Relaxed structures: Y2AlInO6

Biaxial strain was applied to Y2AlInO6 in the (100) plane. Positive strain is tensile. Indices refer to the conventional cell of the ordered crystal (Cm). The atoms and the rest of the lattice relaxed, so that the only stress is the imposed one.

Y2AlInO6 (Cm), relaxed in HSE06:
{"group": "Cm", "cell": {"a": 6.083, "b": 10.547, "c": 11.885, "beta": 90.93}, "sites": [["Al", "2a", 0.1669, 0.5, 0.264], ["Al", "4b", 0.3327, 0.3329, 0.7641], ["In", "2a", 0.3321, 0, 0.7649], ["In", "4b", 0.1696, 0.1663, 0.265], ["O", "2a", 0.1356, 0.5, 0.4244], ["O", "2a", 0.1996, 0.5, 0.1009], ["O", "2a", 0.3113, 0, 0.5969], ["O", "2a", 0.3547, 0, 0.9325], ["O", "2a", 0.4646, 0.5, 0.7852], ["O", "2a", 0.469, 0.5, 0.2898], ["O", "4b", 0.0164, 0.3162, 0.7479], ["O", "4b", 0.0179, 0.3489, 0.2442], ["O", "4b", 0.158, 0.1558, 0.0921], ["O", "4b", 0.1741, 0.1786, 0.4372], ["O", "4b", 0.3219, 0.3202, 0.9187], ["O", "4b", 0.3441, 0.3478, 0.6085], ["Y", "2a", 0.4868, 0.5, 0.4958], ["Y", "2a", 0.4917, 0.5, 0.9871], ["Y", "4b", 0.0021, 0.3319, 0.5356], ["Y", "4b", 0.0071, 0.3337, 0.0248]]}

Y2AlInO6 (Cm), relaxed in r2SCAN+rVV10:
{"group": "Cm", "cell": {"a": 6.072, "b": 10.525, "c": 11.9, "beta": 90.96}, "sites": [["Al", "2a", 0.1669, 0.5, 0.2638], ["Al", "4b", 0.3327, 0.3329, 0.7642], ["In", "2a", 0.332, 0, 0.7651], ["In", "4b", 0.1699, 0.1661, 0.2651], ["O", "2a", 0.1326, 0.5, 0.4238], ["O", "2a", 0.2018, 0.5, 0.1014], ["O", "2a", 0.3092, 0, 0.597], ["O", "2a", 0.3561, 0, 0.9325], ["O", "2a", 0.4635, 0.5, 0.7854], ["O", "2a", 0.4683, 0.5, 0.2906], ["O", "4b", 0.0168, 0.3159, 0.7475], ["O", "4b", 0.0184, 0.3489, 0.2431], ["O", "4b", 0.1577, 0.1547, 0.0923], ["O", "4b", 0.1746, 0.1793, 0.4371], ["O", "4b", 0.3215, 0.3192, 0.9186], ["O", "4b", 0.3449, 0.3486, 0.6087], ["Y", "2a", 0.4862, 0.5, 0.495], ["Y", "2a", 0.4919, 0.5, 0.9865], ["Y", "4b", 0.0018, 0.332, 0.536], ["Y", "4b", 0.0075, 0.3336, 0.0257]]}

Y2AlInO6 (Cm), -1% biaxial strain in the (100) plane, relaxed in HSE06:
{"group": "Cm", "cell": {"a": 6.142, "b": 10.441, "c": 11.766, "beta": 90.88}, "sites": [["Al", "2a", 0.1659, 0.5, 0.2639], ["Al", "4b", 0.3341, 0.333, 0.7641], ["In", "2a", 0.3327, 0, 0.765], ["In", "4b", 0.1692, 0.1663, 0.265], ["O", "2a", 0.1362, 0.5, 0.4246], ["O", "2a", 0.2009, 0.5, 0.101], ["O", "2a", 0.3093, 0, 0.5963], ["O", "2a", 0.3535, 0, 0.9332], ["O", "2a", 0.466, 0.5, 0.2899], ["O", "2a", 0.4673, 0.5, 0.785], ["O", "4b", 0.0146, 0.3489, 0.2438], ["O", "4b", 0.0188, 0.3161, 0.748], ["O", "4b", 0.1592, 0.1553, 0.0916], ["O", "4b", 0.1759, 0.1786, 0.4377], ["O", "4b", 0.3208, 0.3198, 0.9191], ["O", "4b", 0.3427, 0.3478, 0.6081], ["Y", "2a", 0.4863, 0.5, 0.4959], ["Y", "2a", 0.4918, 0.5, 0.9873], ["Y", "4b", 0.0029, 0.332, 0.5355], ["Y", "4b", 0.0067, 0.3336, 0.025]]}

Y2AlInO6 (Cm), -1% biaxial strain in the (100) plane, relaxed in PBEsol:
{"group": "Cm", "cell": {"a": 6.137, "b": 10.426, "c": 11.753, "beta": 90.93}, "sites": [["Al", "2a", 0.1659, 0.5, 0.2638], ["Al", "4b", 0.3341, 0.333, 0.7642], ["In", "2a", 0.3327, 0, 0.7653], ["In", "4b", 0.1695, 0.166, 0.2652], ["O", "2a", 0.1336, 0.5, 0.4247], ["O", "2a", 0.203, 0.5, 0.1007], ["O", "2a", 0.3076, 0, 0.5958], ["O", "2a", 0.3543, 0, 0.934], ["O", "2a", 0.4655, 0.5, 0.2916], ["O", "2a", 0.4666, 0.5, 0.7858], ["O", "4b", 0.0147, 0.3487, 0.2414], ["O", "4b", 0.0193, 0.3159, 0.7468], ["O", "4b", 0.1593, 0.1543, 0.0911], ["O", "4b", 0.1763, 0.1791, 0.4385], ["O", "4b", 0.3203, 0.3189, 0.9199], ["O", "4b", 0.3433, 0.3484, 0.6074], ["Y", "2a", 0.4854, 0.5, 0.4952], ["Y", "2a", 0.4917, 0.5, 0.9869], ["Y", "4b", 0.0028, 0.332, 0.5362], ["Y", "4b", 0.0073, 0.3335, 0.0261]]}

Y2AlInO6 (Cm), -1% biaxial strain in the (100) plane, relaxed in r2SCAN:
{"group": "Cm", "cell": {"a": 6.15, "b": 10.451, "c": 11.8, "beta": 90.89}, "sites": [["Al", "2a", 0.3341, 0, 0.7361], ["Al", "4b", 0.166, 0.167, 0.2359], ["In", "2a", 0.1675, 0.5, 0.2349], ["In", "4b", 0.3305, 0.3339, 0.735], ["O", "2a", 0.0338, 0, 0.2149], ["O", "2a", 0.0349, 0, 0.7097], ["O", "2a", 0.1459, 0.5, 0.0669], ["O", "2a", 0.192, 0.5, 0.4036], ["O", "2a", 0.2978, 0, 0.8988], ["O", "2a", 0.3654, 0, 0.5758], ["O", "4b", 0.1569, 0.1518, 0.3917], ["O", "4b", 0.1794, 0.1808, 0.0811], ["O", "4b", 0.3237, 0.3211, 0.5624], ["O", "4b", 0.3408, 0.3454, 0.9082], ["O", "4b", 0.4807, 0.1843, 0.2522], ["O", "4b", 0.4849, 0.1509, 0.7569], ["Y", "2a", 0.0082, 0, 0.013], ["Y", "2a", 0.0143, 0, 0.5046], ["Y", "4b", 0.4929, 0.1664, 0.9745], ["Y", "4b", 0.4972, 0.168, 0.4642]]}

Y2AlInO6 (Cm), -1% biaxial strain in the (100) plane, relaxed in r2SCAN+rVV10:
{"group": "Cm", "cell": {"a": 6.132, "b": 10.42, "c": 11.781, "beta": 90.9}, "sites": [["Al", "2a", 0.334, 0, 0.7362], ["Al", "4b", 0.1661, 0.167, 0.2359], ["In", "2a", 0.1676, 0.5, 0.2349], ["In", "4b", 0.3304, 0.334, 0.7349], ["O", "2a", 0.0337, 0, 0.2149], ["O", "2a", 0.0348, 0, 0.7095], ["O", "2a", 0.1454, 0.5, 0.0668], ["O", "2a", 0.1929, 0.5, 0.4036], ["O", "2a", 0.297, 0, 0.8986], ["O", "2a", 0.3664, 0, 0.576], ["O", "4b", 0.1567, 0.1516, 0.3917], ["O", "4b", 0.1797, 0.1811, 0.081], ["O", "4b", 0.3234, 0.3208, 0.5624], ["O", "4b", 0.3408, 0.3458, 0.9082], ["O", "4b", 0.4807, 0.1842, 0.2523], ["O", "4b", 0.4849, 0.1511, 0.7572], ["Y", "2a", 0.008, 0, 0.0132], ["Y", "2a", 0.0143, 0, 0.5048], ["Y", "4b", 0.4928, 0.1665, 0.9743], ["Y", "4b", 0.4973, 0.168, 0.4641]]}

Y2AlInO6 (Cm), -2% biaxial strain in the (100) plane, relaxed in HSE06:
{"group": "Cm", "cell": {"a": 6.203, "b": 10.336, "c": 11.647, "beta": 90.82}, "sites": [["Al", "2a", 0.165, 0.5, 0.2638], ["Al", "4b", 0.3355, 0.3331, 0.7641], ["In", "2a", 0.3333, 0, 0.7651], ["In", "4b", 0.1689, 0.1662, 0.2649], ["O", "2a", 0.137, 0.5, 0.4249], ["O", "2a", 0.2021, 0.5, 0.101], ["O", "2a", 0.3075, 0, 0.5956], ["O", "2a", 0.3521, 0, 0.9339], ["O", "2a", 0.4631, 0.5, 0.2899], ["O", "2a", 0.4699, 0.5, 0.7847], ["O", "4b", 0.0115, 0.3489, 0.2435], ["O", "4b", 0.0211, 0.316, 0.7482], ["O", "4b", 0.1605, 0.1549, 0.091], ["O", "4b", 0.1777, 0.1785, 0.4383], ["O", "4b", 0.3197, 0.3195, 0.9196], ["O", "4b", 0.3413, 0.3477, 0.6076], ["Y", "2a", 0.4858, 0.5, 0.496], ["Y", "2a", 0.4919, 0.5, 0.9876], ["Y", "4b", 0.0036, 0.3321, 0.5354], ["Y", "4b", 0.0064, 0.3335, 0.025]]}

Y2AlInO6 (Cm), -2% biaxial strain in the (100) plane, relaxed in PBEsol:
{"group": "Cm", "cell": {"a": 6.199, "b": 10.32, "c": 11.634, "beta": 90.86}, "sites": [["Al", "2a", 0.335, 0, 0.7362], ["Al", "4b", 0.1647, 0.167, 0.2358], ["In", "2a", 0.1669, 0.5, 0.2347], ["In", "4b", 0.3308, 0.3341, 0.7348], ["O", "2a", 0.0306, 0, 0.2146], ["O", "2a", 0.0376, 0, 0.7086], ["O", "2a", 0.1473, 0.5, 0.0653], ["O", "2a", 0.1942, 0.5, 0.4049], ["O", "2a", 0.2961, 0, 0.8994], ["O", "2a", 0.3653, 0, 0.5749], ["O", "4b", 0.1583, 0.1518, 0.393], ["O", "4b", 0.1808, 0.1813, 0.0796], ["O", "4b", 0.3218, 0.3211, 0.561], ["O", "4b", 0.3392, 0.3461, 0.9094], ["O", "4b", 0.4783, 0.1842, 0.2529], ["O", "4b", 0.4885, 0.1513, 0.7586], ["Y", "2a", 0.0083, 0, 0.0129], ["Y", "2a", 0.015, 0, 0.5046], ["Y", "4b", 0.4931, 0.1666, 0.9739], ["Y", "4b", 0.4964, 0.168, 0.464]]}

Y2AlInO6 (Cm), -2% biaxial strain in the (100) plane, relaxed in r2SCAN:
{"group": "Cm", "cell": {"a": 6.211, "b": 10.345, "c": 11.68, "beta": 90.83}, "sites": [["Al", "2a", 0.3349, 0, 0.7362], ["Al", "4b", 0.1647, 0.167, 0.2359], ["In", "2a", 0.1671, 0.5, 0.2349], ["In", "4b", 0.3307, 0.334, 0.735], ["O", "2a", 0.0311, 0, 0.2153], ["O", "2a", 0.0378, 0, 0.7098], ["O", "2a", 0.1475, 0.5, 0.0662], ["O", "2a", 0.1939, 0.5, 0.4043], ["O", "2a", 0.2968, 0, 0.8988], ["O", "2a", 0.3644, 0, 0.5755], ["O", "4b", 0.1585, 0.152, 0.3921], ["O", "4b", 0.1806, 0.1811, 0.0806], ["O", "4b", 0.3218, 0.3212, 0.5618], ["O", "4b", 0.3394, 0.3457, 0.9088], ["O", "4b", 0.4785, 0.1844, 0.252], ["O", "4b", 0.488, 0.151, 0.757], ["Y", "2a", 0.0082, 0, 0.0128], ["Y", "2a", 0.0148, 0, 0.5044], ["Y", "4b", 0.4932, 0.1665, 0.9746], ["Y", "4b", 0.4964, 0.1679, 0.4643]]}

Y2AlInO6 (Cm), -2% biaxial strain in the (100) plane, relaxed in r2SCAN+rVV10:
{"group": "Cm", "cell": {"a": 6.194, "b": 10.314, "c": 11.662, "beta": 90.83}, "sites": [["Al", "2a", 0.1652, 0.5, 0.2638], ["Al", "4b", 0.3351, 0.333, 0.7641], ["In", "2a", 0.3327, 0, 0.7651], ["In", "4b", 0.1695, 0.1659, 0.265], ["O", "2a", 0.1348, 0.5, 0.4244], ["O", "2a", 0.204, 0.5, 0.1014], ["O", "2a", 0.3053, 0, 0.5957], ["O", "2a", 0.3529, 0, 0.9339], ["O", "2a", 0.4623, 0.5, 0.2904], ["O", "2a", 0.469, 0.5, 0.7847], ["O", "4b", 0.012, 0.3489, 0.2427], ["O", "4b", 0.0215, 0.3157, 0.748], ["O", "4b", 0.1607, 0.1539, 0.0912], ["O", "4b", 0.1785, 0.1791, 0.4382], ["O", "4b", 0.3191, 0.3186, 0.9195], ["O", "4b", 0.3416, 0.3482, 0.6078], ["Y", "2a", 0.4852, 0.5, 0.4953], ["Y", "2a", 0.492, 0.5, 0.987], ["Y", "4b", 0.0034, 0.3321, 0.5357], ["Y", "4b", 0.0069, 0.3334, 0.0256]]}

Y2AlInO6 (Cm), -3% biaxial strain in the (100) plane, relaxed in HSE06:
{"group": "Cm", "cell": {"a": 6.266, "b": 10.23, "c": 11.529, "beta": 90.76}, "sites": [["Al", "2a", 0.1641, 0.5, 0.2638], ["Al", "4b", 0.3369, 0.3332, 0.7641], ["In", "2a", 0.3337, 0, 0.7651], ["In", "4b", 0.1687, 0.1661, 0.2649], ["O", "2a", 0.1381, 0.5, 0.4252], ["O", "2a", 0.2029, 0.5, 0.1009], ["O", "2a", 0.3058, 0, 0.5949], ["O", "2a", 0.3505, 0, 0.9346], ["O", "2a", 0.4603, 0.5, 0.2898], ["O", "2a", 0.4726, 0.5, 0.7843], ["O", "4b", 0.0085, 0.3488, 0.2434], ["O", "4b", 0.0232, 0.3159, 0.7485], ["O", "4b", 0.1619, 0.1545, 0.0904], ["O", "4b", 0.1794, 0.1784, 0.4388], ["O", "4b", 0.3187, 0.3193, 0.92], ["O", "4b", 0.3397, 0.3475, 0.6072], ["Y", "2a", 0.4853, 0.5, 0.4961], ["Y", "2a", 0.4918, 0.5, 0.9879], ["Y", "4b", 0.0043, 0.3321, 0.5353], ["Y", "4b", 0.0062, 0.3335, 0.025]]}

Y2AlInO6 (Cm), -3% biaxial strain in the (100) plane, relaxed in PBEsol:
{"group": "Cm", "cell": {"a": 6.263, "b": 10.215, "c": 11.516, "beta": 90.79}, "sites": [["Al", "2a", 0.1641, 0.5, 0.2637], ["Al", "4b", 0.3365, 0.333, 0.7642], ["In", "2a", 0.3333, 0, 0.7652], ["In", "4b", 0.169, 0.1658, 0.2651], ["O", "2a", 0.1361, 0.5, 0.4254], ["O", "2a", 0.2046, 0.5, 0.1004], ["O", "2a", 0.3041, 0, 0.5943], ["O", "2a", 0.3508, 0, 0.9354], ["O", "2a", 0.4595, 0.5, 0.291], ["O", "2a", 0.4721, 0.5, 0.7849], ["O", "4b", 0.0085, 0.3487, 0.2415], ["O", "4b", 0.024, 0.3156, 0.7476], ["O", "4b", 0.1623, 0.1537, 0.09], ["O", "4b", 0.18, 0.1787, 0.4396], ["O", "4b", 0.3182, 0.3185, 0.9209], ["O", "4b", 0.34, 0.3479, 0.6065], ["Y", "2a", 0.4845, 0.5, 0.4955], ["Y", "2a", 0.4916, 0.5, 0.9874], ["Y", "4b", 0.0044, 0.3321, 0.5359], ["Y", "4b", 0.0067, 0.3334, 0.0259]]}

Y2AlInO6 (Cm), -3% biaxial strain in the (100) plane, relaxed in r2SCAN:
{"group": "Cm", "cell": {"a": 6.275, "b": 10.24, "c": 11.561, "beta": 90.76}, "sites": [["Al", "2a", 0.1643, 0.5, 0.2637], ["Al", "4b", 0.3366, 0.3331, 0.7641], ["In", "2a", 0.3331, 0, 0.7651], ["In", "4b", 0.1692, 0.1659, 0.2649], ["O", "2a", 0.1369, 0.5, 0.4248], ["O", "2a", 0.204, 0.5, 0.1011], ["O", "2a", 0.3045, 0, 0.595], ["O", "2a", 0.3508, 0, 0.9345], ["O", "2a", 0.4595, 0.5, 0.29], ["O", "2a", 0.4716, 0.5, 0.7843], ["O", "4b", 0.0091, 0.349, 0.2429], ["O", "4b", 0.0236, 0.3155, 0.7484], ["O", "4b", 0.1621, 0.154, 0.0906], ["O", "4b", 0.1799, 0.1786, 0.4388], ["O", "4b", 0.3183, 0.3188, 0.9198], ["O", "4b", 0.3398, 0.3478, 0.6074], ["Y", "2a", 0.4847, 0.5, 0.4957], ["Y", "2a", 0.4917, 0.5, 0.9876], ["Y", "4b", 0.0043, 0.3321, 0.5355], ["Y", "4b", 0.0065, 0.3334, 0.0253]]}

Y2AlInO6 (Cm), -3% biaxial strain in the (100) plane, relaxed in r2SCAN+rVV10:
{"group": "Cm", "cell": {"a": 6.258, "b": 10.209, "c": 11.543, "beta": 90.76}, "sites": [["Al", "2a", 0.3356, 0, 0.7363], ["Al", "4b", 0.1637, 0.1669, 0.2359], ["In", "2a", 0.1672, 0.5, 0.2349], ["In", "4b", 0.3305, 0.3342, 0.735], ["O", "2a", 0.0283, 0, 0.2157], ["O", "2a", 0.0405, 0, 0.7099], ["O", "2a", 0.149, 0.5, 0.0654], ["O", "2a", 0.1964, 0.5, 0.4051], ["O", "2a", 0.2952, 0, 0.8988], ["O", "2a", 0.3638, 0, 0.5753], ["O", "4b", 0.1601, 0.152, 0.3926], ["O", "4b", 0.182, 0.1815, 0.0801], ["O", "4b", 0.3197, 0.3212, 0.5612], ["O", "4b", 0.3378, 0.3464, 0.9094], ["O", "4b", 0.4764, 0.1844, 0.2516], ["O", "4b", 0.4909, 0.1511, 0.7572], ["Y", "2a", 0.0081, 0, 0.0126], ["Y", "2a", 0.0153, 0, 0.5046], ["Y", "4b", 0.4934, 0.1666, 0.9745], ["Y", "4b", 0.4958, 0.1678, 0.4644]]}

Y2AlInO6 (Cm), -3% biaxial strain in the (100) plane, other dimensions held, relaxed in HSE06:
{"group": "Cm", "cell": {"a": 6.083, "b": 10.23, "c": 11.529, "beta": 90.9}, "sites": [["Al", "2a", 0.1657, 0.5, 0.2636], ["Al", "4b", 0.3342, 0.3329, 0.7641], ["In", "2a", 0.3321, 0, 0.7651], ["In", "4b", 0.1699, 0.1659, 0.2651], ["O", "2a", 0.1328, 0.5, 0.4242], ["O", "2a", 0.205, 0.5, 0.1016], ["O", "2a", 0.3047, 0, 0.5953], ["O", "2a", 0.3546, 0, 0.9341], ["O", "2a", 0.4644, 0.5, 0.2904], ["O", "2a", 0.4683, 0.5, 0.7847], ["O", "4b", 0.0133, 0.3485, 0.2428], ["O", "4b", 0.0201, 0.3162, 0.7482], ["O", "4b", 0.16, 0.1534, 0.091], ["O", "4b", 0.178, 0.1797, 0.4383], ["O", "4b", 0.3191, 0.3183, 0.9197], ["O", "4b", 0.3427, 0.3487, 0.6077], ["Y", "2a", 0.4854, 0.5, 0.4948], ["Y", "2a", 0.4924, 0.5, 0.9866], ["Y", "4b", 0.0027, 0.3322, 0.5359], ["Y", "4b", 0.0073, 0.3335, 0.0259]]}

Y2AlInO6 (Cm), -3% biaxial strain in the (100) plane, other dimensions held, relaxed in PBEsol:
{"group": "Cm", "cell": {"a": 6.076, "b": 10.215, "c": 11.516, "beta": 90.96}, "sites": [["Al", "2a", 0.3343, 0, 0.7364], ["Al", "4b", 0.1659, 0.1672, 0.2357], ["In", "2a", 0.1681, 0.5, 0.2347], ["In", "4b", 0.3297, 0.3344, 0.7347], ["O", "2a", 0.0324, 0, 0.2149], ["O", "2a", 0.0361, 0, 0.7084], ["O", "2a", 0.1447, 0.5, 0.0651], ["O", "2a", 0.1971, 0.5, 0.4052], ["O", "2a", 0.2932, 0, 0.8988], ["O", "2a", 0.3697, 0, 0.5757], ["O", "4b", 0.1568, 0.1508, 0.3929], ["O", "4b", 0.1813, 0.1825, 0.0796], ["O", "4b", 0.3218, 0.3199, 0.5609], ["O", "4b", 0.3397, 0.3475, 0.9094], ["O", "4b", 0.4795, 0.184, 0.2527], ["O", "4b", 0.4864, 0.1517, 0.7591], ["Y", "2a", 0.0077, 0, 0.014], ["Y", "2a", 0.0155, 0, 0.5058], ["Y", "4b", 0.4921, 0.1666, 0.9732], ["Y", "4b", 0.4974, 0.1678, 0.4635]]}

Y2AlInO6 (Cm), -3% biaxial strain in the (100) plane, other dimensions held, relaxed in r2SCAN:
{"group": "Cm", "cell": {"a": 6.089, "b": 10.24, "c": 11.561, "beta": 90.92}, "sites": [["Al", "2a", 0.1658, 0.5, 0.2636], ["Al", "4b", 0.3341, 0.3329, 0.7642], ["In", "2a", 0.3318, 0, 0.7651], ["In", "4b", 0.1703, 0.1657, 0.2651], ["O", "2a", 0.1312, 0.5, 0.4238], ["O", "2a", 0.2062, 0.5, 0.1019], ["O", "2a", 0.3034, 0, 0.5954], ["O", "2a", 0.3552, 0, 0.934], ["O", "2a", 0.4636, 0.5, 0.2907], ["O", "2a", 0.4672, 0.5, 0.7846], ["O", "4b", 0.0139, 0.3486, 0.2423], ["O", "4b", 0.0205, 0.3158, 0.7481], ["O", "4b", 0.16, 0.1528, 0.0912], ["O", "4b", 0.1783, 0.18, 0.4382], ["O", "4b", 0.3189, 0.3177, 0.9195], ["O", "4b", 0.343, 0.3491, 0.608], ["Y", "2a", 0.4848, 0.5, 0.4944], ["Y", "2a", 0.4923, 0.5, 0.9861], ["Y", "4b", 0.0026, 0.3322, 0.5361], ["Y", "4b", 0.0077, 0.3334, 0.0263]]}

Y2AlInO6 (Cm), -3% biaxial strain in the (100) plane, other dimensions held, relaxed in r2SCAN+rVV10:
{"group": "Cm", "cell": {"a": 6.071, "b": 10.209, "c": 11.543, "beta": 90.93}, "sites": [["Al", "2a", 0.3341, 0, 0.7365], ["Al", "4b", 0.1661, 0.1671, 0.2358], ["In", "2a", 0.1684, 0.5, 0.2348], ["In", "4b", 0.3295, 0.3344, 0.7348], ["O", "2a", 0.0328, 0, 0.2154], ["O", "2a", 0.0363, 0, 0.7092], ["O", "2a", 0.1443, 0.5, 0.0659], ["O", "2a", 0.1976, 0.5, 0.4046], ["O", "2a", 0.293, 0, 0.898], ["O", "2a", 0.3698, 0, 0.5764], ["O", "4b", 0.1568, 0.1507, 0.3921], ["O", "4b", 0.1814, 0.1826, 0.0805], ["O", "4b", 0.3215, 0.3197, 0.5618], ["O", "4b", 0.3399, 0.3476, 0.9087], ["O", "4b", 0.4796, 0.1841, 0.252], ["O", "4b", 0.4859, 0.1515, 0.7579], ["Y", "2a", 0.0075, 0, 0.0141], ["Y", "2a", 0.0154, 0, 0.506], ["Y", "4b", 0.4922, 0.1666, 0.9735], ["Y", "4b", 0.4975, 0.1678, 0.4637]]}
